Computed properties of NbSnSe2Te2 (P2/m)

NbSnSe2Te2 was built from VPtSe2Te2 (P2/m; itself made from PtSe2 by substitution) by replacing V by Nb, then replacing Pt by Sn.

PBE: plane-wave DFT (VASP), gave the structure

Computing times, on virtual CPUs of a shared server
Method | k-points | One run
PBE (VASP) | 6×9×5 | 4.1 min on 1 CPU
rSCAN (VASP) | 6×9×5 | 4.2 min on 2 CPUs
One run is the wall time to compute the 6-atom cell from scratch, at fixed geometry with those k-points, plus any analysis of its bands, orbitals and charges, which differs between methods.

The density of states is a broadened average over interpolated bands, and can be 20% or more from the value at the Fermi level itself.

data_NbSnSe2Te2
_symmetry_space_group_name_H-M 'P2/m'
_symmetry_Int_Tables_number 10
_cell_length_a 6.594
_cell_length_b 3.72
_cell_length_c 7.145
_cell_angle_alpha 90
_cell_angle_beta 90.79
_cell_angle_gamma 90
loop_
_atom_site_label
_atom_site_fract_x
_atom_site_fract_y
_atom_site_fract_z
Nb1 0 0 0.5
Se1 0.2269 0 0.2089
Te1 0.2741 0.5 0.6633
Sn1 0 0.5 0

Formation energy (eV/atom): PBE gives −0.392
Volume per atom (Å³): PBE gives 29.21
Density of states at E_F (states/eV per atom): PBE gives 0.47

It has no band gap in PBE, and the states at the Fermi level are mainly Nb d and Se p. Local-orbital LDA in the program SIESTA disagrees on the volume per atom, giving 26.38 Å³. The machine-learned potential SevenNet-l3i5 has no result, as it relaxes the crystal to another structure.